Sr7CaAs4 (C2/m)

Sr7CaAs4 was modelled from Sr2As (I4/mmm) by replacing 12.5% of the Sr by Ca in an ordered pattern.

Structure relaxed by r2SCAN in our DFT code. Relaxed separately: PBEsol (our DFT code), the machine-learned potential PET-OMat-S and the hybrid HSE06 (our DFT code).

Computing times, on virtual CPUs of a shared AMD EPYC server
Method | k-points | One run
r2SCAN (our DFT code) | 5×5×5 | 75 s on 2 CPUs
PBEsol (our DFT code) | 5×5×5 | 1.8 min on 1 CPU
SCAN+rVV10 (VASP) | 5×5×5 | not given
r2SCAN+D4 (our DFT code) | 5×5×5 | 45 s on 2 CPUs
HSE06 (our DFT code) | 5×5×5 | 2.9 min on 8 CPUs
PET-OMat-S | n/a | under 1 s on 1 CPU
One run is the wall time to compute the 12-atom cell from scratch, at fixed geometry with those k-points, plus any analysis of its bands, orbitals and charges, which differs between methods.

Monoclinic, C2/m (No. 12), with a = 6.793 Å, b = 16.761 Å, c = 6.787 Å, β = 90.1°
As 8j (0.246, 0.3672, 0.246)
Ca 2b (0, 1/2, 0)
Sr 2c (0, 0, 1/2), 2d (0, 1/2, 1/2), 2a (0, 0, 0), 8j (0.258, 0.1801, 0.246)

Property | r2SCAN | PBEsol | PET-OMat-S | HSE06
Formation energy (eV/atom) | −1.073 | −0.903 | −0.880 | −0.986
Volume per atom (Å³) | 32.20 | 30.91 | 32.77 | 32.68
Bulk modulus (GPa) | n/a | 34 | 27 | n/a
Shear modulus (GPa) | n/a | 25 | 22 | n/a
Debye temperature from elasticity (K) | n/a | 255 | 241 | n/a

It has no band gap in r2SCAN.

At 0 K, r2SCAN finds no imaginary vibration at the zone centre, though PET-OMat-S finds it unstable, with imaginary vibration at the zone centre (down to 31i cm⁻¹). Its r2SCAN energy of mixing from Sr2As and Ca2As in the I4/mmm structure is −8 meV/atom.